Monoclinic CaScBiTe2Se2 from first principles

CaScBiTe2Se2 was built from CaY2Te4 (P2/m) by replacing 50% of the Te by Se in an ordered pattern, then replacing 50% of the Y by Sc in an ordered pattern, then replacing Y by Bi.

VASP relaxed the cell in PBEsol, with PBE PAW potentials (Ca_sv, Sc_sv, Se, Te, Bi_d), a 500 eV cutoff, Gaussian smearing of 0.02 eV. That geometry also served for the hybrid HSE06 (VASP). A copy was also relaxed with the machine-learned potential PET-OMat-S.

Computing times, on virtual CPUs of a shared server
Method | k-points | One run
PBEsol (VASP) | 4×7×4 | 3.1 min on 1 CPU
r2SCAN+SOC (VASP) | 4×7×4 | 5.4 min on 8 CPUs
HSE06 (VASP) | 2×4×2 | 6.1 min on 2 CPUs
PET-OMat-S | n/a | under 1 s on 1 CPU
One run is the wall time to compute the 7-atom cell from scratch, at fixed geometry with those k-points, plus any analysis of its bands, orbitals and charges, which differs between methods.

Spin-orbit coupling is left out of the properties listed below, though the crystal holds Bi and Te.

Property | Method and value
Band gap (eV) | PBEsol gives 0.55, HSE06 gives 1.25
Formation energy (eV/atom) | PBEsol gives −1.097, PET-OMat-S gives −1.103
Volume per atom (Å³) | PBEsol gives 29.20, PET-OMat-S gives 30.71
Bulk modulus (GPa) | PET-OMat-S gives 35
Harmonic-mean hole mass (m_e) | PBEsol gives 0.39
Highest TO phonon at Γ (cm⁻¹) | PBEsol gives 226, PET-OMat-S gives 215

In PBEsol the gap is indirect; the valence edge is mainly Te p and Se p; the conduction edge is mainly Sc d.

At 0 K, PBEsol finds no imaginary vibration at the zone centre.

data_CaScBiTe2Se2
_symmetry_space_group_name_H-M 'P2/m'
_symmetry_Int_Tables_number 10
_cell_length_a 7.006
_cell_length_b 4.227
_cell_length_c 7.1
_cell_angle_alpha 90
_cell_angle_beta 103.53
_cell_angle_gamma 90
loop_
_atom_site_label
_atom_site_fract_x
_atom_site_fract_y
_atom_site_fract_z
Ca1 0.5 0 0.5
Sc1 0 0 0
Bi1 0.5 0.5 0
Te1 0.2024 0.5 0.2631
Se1 0.7423 0 0.2214